Crystal record: K2CoSe2O6 (C2/m)

The starting structure is Materials Project mp-19189.

Method
VASP relaxed the atoms and the lattice in PBE+U, with PBE PAW potentials (O, K_sv, Co, Se), a 520 eV cutoff, Gaussian smearing of 0.05 eV, U = 3.32 eV on Co d and 4×4×3 k-points along the computed cell's own vectors. r2SCAN was run once at that geometry, with no U, from the same starting spins. The spins are collinear and spin–orbit coupling is left out, so no moment has an orbital part. An atom's moment is the part within a sphere round it, so the atoms' moments needn't add up to the cell's. In a test, such moments on V to Ni lay typically 0.2 to 0.4 μB from measured ordered moments. In a test, a search of spin orders like the one below ended with antiparallel spins for three in four known antiferromagnets, and with parallel ones for seven in eight ferromagnets.

Computing times, on virtual CPUs of a shared server
Method | k-points | Work | Runs | Total CPU time
PBE+U (VASP) | 4×4×3 | 1 cell of 22 atoms, relaxed | 8 | 3.5 h
r2SCAN (VASP) | 4×4×3 | 1 cell of 22 atoms, fixed geometry | 1 | 62 min
A total includes any relaxation, mostly from another method's geometry, and further runs for band edges, spin states, other properties or references, whose cells and meshes can differ.

The relaxed crystal lies within 0.1 Å of the higher symmetry R-3m. In a test of crystals so near a higher symmetry, about one in twenty had stopped over 1 meV per atom short of its minimum. The PBE+U formation energy is against the pure elements, each relaxed by the same method but with no U on Co. It includes the fitted corrections of Wang et al. (2021) that the Materials Project uses: −0.687 eV for each O and −1.638 eV for each Co. In a test on known compounds, such values lay typically 0.05 eV per atom from measured enthalpies, and over 0.18 in one case of ten. It doesn't show whether the crystal is stable against other compounds.

Results
Property | Method and value
Net spin moment of the 22-atom cell | PBE+U gives 0.00 μB, r2SCAN gives 0.00 μB
Formation energy | PBE+U gives −1.620 eV/atom
Volume | PBE+U gives 15.57 Å³ per atom

In PBE+U the state given has antiparallel spins that cancel, and a gap at the computed k-points. Its spins started with sizes of 4 μB on Co. The cell was doubled to hold this order. The crystal was first relaxed from a start with parallel spins, and two other patterns of signs were then tried at that geometry. The lower lay 7 meV per atom of Co below the first state, so it was relaxed in its turn and is the one given. The first had parallel spins, with a net moment of 6.00 μB for this cell. So small a difference leaves the true order open. The relaxation kept the symmetry of the atoms and their starting spins. Any distortions of under 0.02 Å were then averaged out. The crystal started in the space group P-1 and ended in C2/m. That change may belong to this one state at 0 K, and need not be seen in a sample.

Structure
The crystal is monoclinic (C2/m). Its 22-atom cell in extended XYZ format, in Å:
22
Lattice="-5.5802 0.0077 -0.023 0.0304 3.1906 -6.306 0.0169 -6.5457 -6.2995" pbc="T T T"
O -1.406 -5.742 -7.686
O -1.344 -2.478 -4.928
O 0.013 -4.839 -4.882
O -2.763 -3.38 -7.732
O -4.127 -5.738 -7.697
O -4.203 -2.474 -4.94
O -4.189 -0.87 -7.701
O -4.127 2.394 -4.942
O -2.77 0.033 -4.897
O 0.034 1.484 -7.724
O -1.33 -0.874 -7.689
O -1.406 2.39 -4.931
K 0.032 -3.328 -8.924
K -2.751 -1.701 -9.996
K -2.782 -1.646 -2.633
K 0.015 -0.028 -3.682
Co 0 0 0
Co -2.766 -1.674 -6.314
Se 0.019 -3.286 -5.637
Se -2.768 -4.933 -6.977
Se -2.765 1.586 -5.652
Se 0.029 -0.069 -6.969

Spin moments in μB, in the same order of atoms:
PBE+U: 0.03 −0.03 0.02 −0.02 0.03 −0.03 −0.03 0.03 −0.02 0.02 −0.03 0.03 0.00 0.00 0.00 0.00 2.74 −2.74 0.00 0.00 0.00 0.00
r2SCAN: 0.04 −0.04 0.02 −0.02 0.04 −0.04 −0.04 0.04 −0.02 0.02 −0.04 0.04 0.00 0.00 0.00 0.00 2.70 −2.70 0.00 0.00 0.00 0.00